Relaxed structures: LaPt3B

Biaxial strain was applied to LaPt3B in the (0001) plane. Positive strain is tensile. The atoms and the rest of the lattice relaxed, so that the only stress is the imposed one.

LaPt3B (P6/mmm), relaxed in r2SCAN (VASP):
{"group": "P6/mmm", "cell": {"a": 5.451, "c": 6.833}, "sites": [["B", "2d", "1/3", "2/3", 0.5], ["La", "1a", 0, 0, 0], ["La", "1b", 0, 0, 0.5], ["Pt", "6i", 0, 0.5, 0.269]]}

LaPt3B (P6/mmm), relaxed in PBE (SIESTA):
{"group": "P6/mmm", "cell": {"a": 5.523, "c": 6.506}, "sites": [["B", "2d", "1/3", "2/3", 0.5], ["La", "1a", 0, 0, 0], ["La", "1b", 0, 0, 0.5], ["Pt", "6i", 0, 0.5, 0.2566]]}

LaPt3B (P6/mmm), -1.6% biaxial strain in the (0001) plane, relaxed in r2SCAN (VASP):
{"group": "P6/mmm", "cell": {"a": 5.364, "c": 6.99}, "sites": [["B", "2d", "1/3", "2/3", 0.5], ["La", "1a", 0, 0, 0], ["La", "1b", 0, 0, 0.5], ["Pt", "6i", 0, 0.5, 0.271]]}

LaPt3B (P6/mmm), -1.6% biaxial strain in the (0001) plane, relaxed in PBEsol (VASP):
{"group": "P6/mmm", "cell": {"a": 5.368, "c": 6.636}, "sites": [["B", "2d", "1/3", "2/3", 0.5], ["La", "1a", 0, 0, 0], ["La", "1b", 0, 0, 0.5], ["Pt", "6i", 0, 0.5, 0.2596]]}

LaPt3B (P6/mmm), -1.6% biaxial strain in the (0001) plane, relaxed in PBE (SIESTA):
{"group": "P6/mmm", "cell": {"a": 5.435, "c": 6.75}, "sites": [["B", "2d", "1/3", "2/3", 0.5], ["La", "1a", 0, 0, 0], ["La", "1b", 0, 0, 0.5], ["Pt", "6i", 0, 0.5, 0.2621]]}

LaPt3B (P6/mmm), -0.8% biaxial strain in the (0001) plane, relaxed in r2SCAN (VASP):
{"group": "P6/mmm", "cell": {"a": 5.408, "c": 6.915}, "sites": [["B", "2d", "1/3", "2/3", 0.5], ["La", "1a", 0, 0, 0], ["La", "1b", 0, 0, 0.5], ["Pt", "6i", 0, 0.5, 0.2702]]}

LaPt3B (P6/mmm), -0.8% biaxial strain in the (0001) plane, relaxed in PBEsol (VASP):
{"group": "P6/mmm", "cell": {"a": 5.411, "c": 6.515}, "sites": [["B", "2d", "1/3", "2/3", 0.5], ["La", "1a", 0, 0, 0], ["La", "1b", 0, 0, 0.5], ["Pt", "6i", 0, 0.5, 0.2568]]}

LaPt3B (P6/mmm), -0.8% biaxial strain in the (0001) plane, relaxed in PBE (SIESTA):
{"group": "P6/mmm", "cell": {"a": 5.479, "c": 6.623}, "sites": [["B", "2d", "1/3", "2/3", 0.5], ["La", "1a", 0, 0, 0], ["La", "1b", 0, 0, 0.5], ["Pt", "6i", 0, 0.5, 0.259]]}

LaPt3B (P6/mmm), +0.8% biaxial strain in the (0001) plane, relaxed in r2SCAN (VASP):
{"group": "P6/mmm", "cell": {"a": 5.495, "c": 6.746}, "sites": [["B", "2d", "1/3", "2/3", 0.5], ["La", "1a", 0, 0, 0], ["La", "1b", 0, 0, 0.5], ["Pt", "6i", 0, 0.5, 0.2676]]}

LaPt3B (P6/mmm), +0.8% biaxial strain in the (0001) plane, relaxed in PBEsol (VASP):
{"group": "P6/mmm", "cell": {"a": 5.499, "c": 6.257}, "sites": [["B", "2d", "1/3", "2/3", 0.5], ["La", "1a", 0, 0, 0], ["La", "1b", 0, 0, 0.5], ["Pt", "6i", 0, 0.5, 0.251]]}

LaPt3B (P6/mmm), +0.8% biaxial strain in the (0001) plane, relaxed in PBE (SIESTA):
{"group": "P6/mmm", "cell": {"a": 5.567, "c": 6.403}, "sites": [["B", "2d", "1/3", "2/3", 0.5], ["La", "1a", 0, 0, 0], ["La", "1b", 0, 0, 0.5], ["Pt", "6i", 0, 0.5, 0.2546]]}

LaPt3B (P6/mmm), +1.6% biaxial strain in the (0001) plane, relaxed in r2SCAN (VASP):
{"group": "P6/mmm", "cell": {"a": 5.539, "c": 6.628}, "sites": [["B", "2d", "1/3", "2/3", 0.5], ["La", "1a", 0, 0, 0], ["La", "1b", 0, 0, 0.5], ["Pt", "6i", 0, 0.5, 0.265]]}

LaPt3B (P6/mmm), +1.6% biaxial strain in the (0001) plane, relaxed in PBEsol (VASP):
{"group": "P6/mmm", "cell": {"a": 5.542, "c": 6.165}, "sites": [["B", "2d", "1/3", "2/3", 0.5], ["La", "1a", 0, 0, 0], ["La", "1b", 0, 0, 0.5], ["Pt", "6i", 0, 0.5, 0.2494]]}

LaPt3B (P6/mmm), +1.6% biaxial strain in the (0001) plane, relaxed in PBE (SIESTA):
{"group": "P6/mmm", "cell": {"a": 5.612, "c": 6.324}, "sites": [["B", "2d", "1/3", "2/3", 0.5], ["La", "1a", 0, 0, 0], ["La", "1b", 0, 0, 0.5], ["Pt", "6i", 0, 0.5, 0.2536]]}

LaPt3B (P6/mmm), +1.6% biaxial strain in the (0001) plane, other dimensions held, relaxed in r2SCAN (VASP):
{"group": "P6/mmm", "cell": {"a": 5.539, "c": 6.833}, "sites": [["B", "2d", "1/3", "2/3", 0.5], ["La", "1a", 0, 0, 0], ["La", "1b", 0, 0, 0.5], ["Pt", "6i", 0, 0.5, 0.2722]]}

LaPt3B (P6/mmm), +1.6% biaxial strain in the (0001) plane, other dimensions held, relaxed in PBEsol (VASP):
{"group": "P6/mmm", "cell": {"a": 5.542, "c": 6.365}, "sites": [["B", "2d", "1/3", "2/3", 0.5], ["La", "1a", 0, 0, 0], ["La", "1b", 0, 0, 0.5], ["Pt", "6i", 0, 0.5, 0.2562]]}

LaPt3B (P6/mmm), +1.6% biaxial strain in the (0001) plane, other dimensions held, relaxed in PBE (SIESTA):
{"group": "P6/mmm", "cell": {"a": 5.612, "c": 6.504}, "sites": [["B", "2d", "1/3", "2/3", 0.5], ["La", "1a", 0, 0, 0], ["La", "1b", 0, 0, 0.5], ["Pt", "6i", 0, 0.5, 0.2595]]}
